Relaxed structures: HfZr2TaS8

Sheets with different numbers of (100) layers were taken from layered HfZr2TaS8, stacked as in the bulk. Indices refer to the conventional cell of the ordered crystal (P2). Each sheet stands free in vacuum, and its atoms and in-plane lattice relaxed.

A sheet of HfZr2TaS8 (P2), 1 layer, relaxed in PBE+D3(BJ):
12
Lattice="7.1024 0 0 0 6.155 0 0 0 16.0123" pbc="T T F"
S 1.708 0.99 6.516
S 5.392 1.011 6.525
S 3.564 4.091 6.499
S 7.088 4.169 6.526
Ta 0.007 0 8.006
Zr 3.554 0 8.006
Zr 1.776 3.077 8.006
Hf 5.324 3.077 8.006
S 7.088 1.986 9.486
S 3.564 2.064 9.513
S 5.392 5.144 9.487
S 1.708 5.165 9.497

A sheet of HfZr2TaS8 (P2), 2 layers, relaxed in PBE+D3(BJ):
24
Lattice="7.0903 0 0 0 6.1419 0 0 0 21.755" pbc="T T F"
S 1.704 0.987 6.505
S 5.384 1.008 6.513
S 3.557 4.08 6.485
S 7.077 4.16 6.515
Zr 3.548 0.001 7.993
Zr 1.772 3.069 7.997
Hf 5.315 3.07 7.992
Ta 0.007 6.14 8.006
S 7.076 1.98 9.479
S 3.559 2.056 9.499
S 5.383 5.132 9.477
S 1.706 5.153 9.487
S 1.706 0.991 12.268
S 5.383 1.012 12.278
S 3.559 4.088 12.256
S 7.076 4.164 12.276
Ta 0.007 0.004 13.749
Zr 3.548 0.001 13.762
Zr 1.772 3.075 13.758
Hf 5.315 3.074 13.763
S 7.077 1.983 15.24
S 5.384 5.136 15.242
S 3.557 2.064 15.27
S 1.704 5.157 15.25
